Relaxed structures: HfGe2

The outermost plane of Hf on both faces of a (001) film of HfGe2 was replaced by Zr, Nb or Lu. The film has 15 atoms in its cell. They relaxed, at the in-plane lattice that an earlier step gave it.

A (001) film of HfGe2, about 9 Å thick, relaxed in LDA (GPAW):
15
Lattice="7.5593 -0.0001 0 -0.9278 3.6287 0 0 0 20.4305" pbc="T T F"
Ge 0.12 1.964 6.373
Ge 3.624 0.927 6.47
Hf 5.231 3.271 6.64
Hf 1.484 0.38 8.271
Ge 3.097 2.725 8.277
Ge 6.287 1.607 8.418
Ge 3.557 0.909 10.215
Ge 0.486 2.057 10.215
Hf 5.155 3.251 10.215
Ge 6.287 1.607 12.012
Hf 1.484 0.38 12.16
Ge 3.097 2.725 12.153
Hf 5.231 3.271 13.79
Ge 3.624 0.927 13.961
Ge 0.12 1.964 14.057

A (001) film of HfGe2, about 9 Å thick, relaxed in PBE (CP2K):
15
Lattice="7.5593 -0.0001 0 -0.9278 3.6287 0 0 0 20.4305" pbc="T T F"
Ge 0.17 1.976 6.221
Ge 3.575 0.914 6.274
Hf 5.232 3.271 6.473
Hf 1.48 0.379 8.206
Ge 3.119 2.73 8.193
Ge 6.262 1.601 8.324
Ge 3.542 0.906 10.215
Ge 0.492 2.059 10.215
Hf 5.172 3.256 10.215
Ge 6.262 1.601 12.106
Hf 1.48 0.379 12.225
Ge 3.119 2.73 12.237
Hf 5.232 3.271 13.958
Ge 3.575 0.914 14.156
Ge 0.17 1.976 14.21

A (001) film of HfGe2, about 9 Å thick, with Zr for the outermost Hf, relaxed in LDA (GPAW):
15
Lattice="7.5593 -0.0001 0 -0.9278 3.6287 0 0 0 20.685" pbc="T T F"
Ge 0.151 1.972 6.515
Ge 3.601 0.921 6.611
Zr 5.23 3.27 6.733
Hf 1.483 0.379 8.416
Ge 3.097 2.725 8.406
Ge 6.284 1.607 8.532
Ge 3.561 0.91 10.342
Ge 0.471 2.053 10.342
Hf 5.159 3.252 10.342
Ge 6.284 1.607 12.153
Hf 1.483 0.379 12.269
Ge 3.097 2.725 12.279
Zr 5.23 3.27 13.952
Ge 3.601 0.921 14.074
Ge 0.151 1.972 14.17

A (001) film of HfGe2, about 9 Å thick, with Zr for the outermost Hf, relaxed in PBE (CP2K):
15
Lattice="7.5593 -0.0001 0 -0.9278 3.6287 0 0 0 20.685" pbc="T T F"
Ge 3.556 0.909 6.419
Ge 0.198 1.984 6.36
Zr 5.228 3.27 6.569
Ge 3.116 2.73 8.321
Hf 1.476 0.377 8.352
Ge 6.266 1.602 8.438
Ge 3.547 0.907 10.342
Ge 0.482 2.056 10.342
Hf 5.176 3.256 10.342
Ge 6.266 1.602 12.247
Hf 1.476 0.377 12.333
Ge 3.116 2.73 12.364
Zr 5.228 3.27 14.116
Ge 3.556 0.909 14.266
Ge 0.198 1.984 14.325

A (001) film of HfGe2, about 9 Å thick, with Nb for the outermost Hf, relaxed in LDA (GPAW):
15
Lattice="7.5593 -0.0001 0 -0.9278 3.6287 0 0 0 20.685" pbc="T T F"
Ge 0.058 1.948 6.479
Ge 3.724 0.952 6.601
Nb 5.223 3.268 6.924
Hf 1.485 0.38 8.389
Ge 3.074 2.719 8.401
Ge 6.287 1.608 8.559
Ge 3.546 0.907 10.342
Ge 0.508 2.063 10.342
Hf 5.127 3.244 10.342
Ge 6.287 1.608 12.126
Hf 1.485 0.38 12.296
Ge 3.074 2.719 12.284
Nb 5.223 3.268 13.761
Ge 3.724 0.952 14.084
Ge 0.058 1.948 14.206

A (001) film of HfGe2, about 9 Å thick, with Nb for the outermost Hf, relaxed in PBE (CP2K):
15
Lattice="7.5593 -0.0001 0 -0.9278 3.6287 0 0 0 20.685" pbc="T T F"
Ge 0.1 1.959 6.327
Ge 3.667 0.938 6.414
Nb 5.214 3.266 6.769
Hf 1.483 0.379 8.321
Ge 3.096 2.725 8.325
Ge 6.28 1.606 8.468
Ge 3.545 0.906 10.342
Ge 0.508 2.063 10.342
Hf 5.149 3.25 10.342
Ge 6.28 1.606 12.216
Hf 1.483 0.379 12.363
Ge 3.096 2.725 12.36
Nb 5.214 3.266 13.916
Ge 3.667 0.938 14.271
Ge 0.1 1.959 14.358

A (001) film of HfGe2, about 9 Å thick, with Lu for the outermost Hf, relaxed in LDA (GPAW):
15
Lattice="7.5593 -0.0001 0 -0.9278 3.6287 0 0 0 20.685" pbc="T T F"
Ge 0.239 1.994 6.498
Lu 5.233 3.271 6.527
Ge 3.463 0.885 6.631
Ge 3.12 2.731 8.417
Hf 1.475 0.377 8.452
Ge 6.309 1.613 8.478
Ge 3.568 0.912 10.342
Ge 0.447 2.047 10.342
Hf 5.193 3.261 10.342
Hf 1.475 0.377 12.233
Ge 6.309 1.613 12.207
Ge 3.12 2.731 12.268
Ge 3.463 0.885 14.054
Ge 0.239 1.994 14.187
Lu 5.233 3.271 14.158

A (001) film of HfGe2, about 9 Å thick, with Lu for the outermost Hf, relaxed in PBE (CP2K):
15
Lattice="7.5593 -0.0001 0 -0.9278 3.6287 0 0 0 20.685" pbc="T T F"
Ge 0.302 2.01 6.332
Lu 5.222 3.268 6.342
Ge 3.402 0.87 6.412
Ge 3.132 2.734 8.327
Hf 1.475 0.377 8.393
Ge 6.294 1.609 8.38
Ge 3.562 0.911 10.342
Ge 0.463 2.051 10.342
Hf 5.207 3.264 10.342
Hf 1.475 0.377 12.292
Ge 6.294 1.609 12.305
Ge 3.132 2.734 12.358
Ge 3.402 0.87 14.273
Lu 5.222 3.268 14.343
Ge 0.302 2.01 14.353
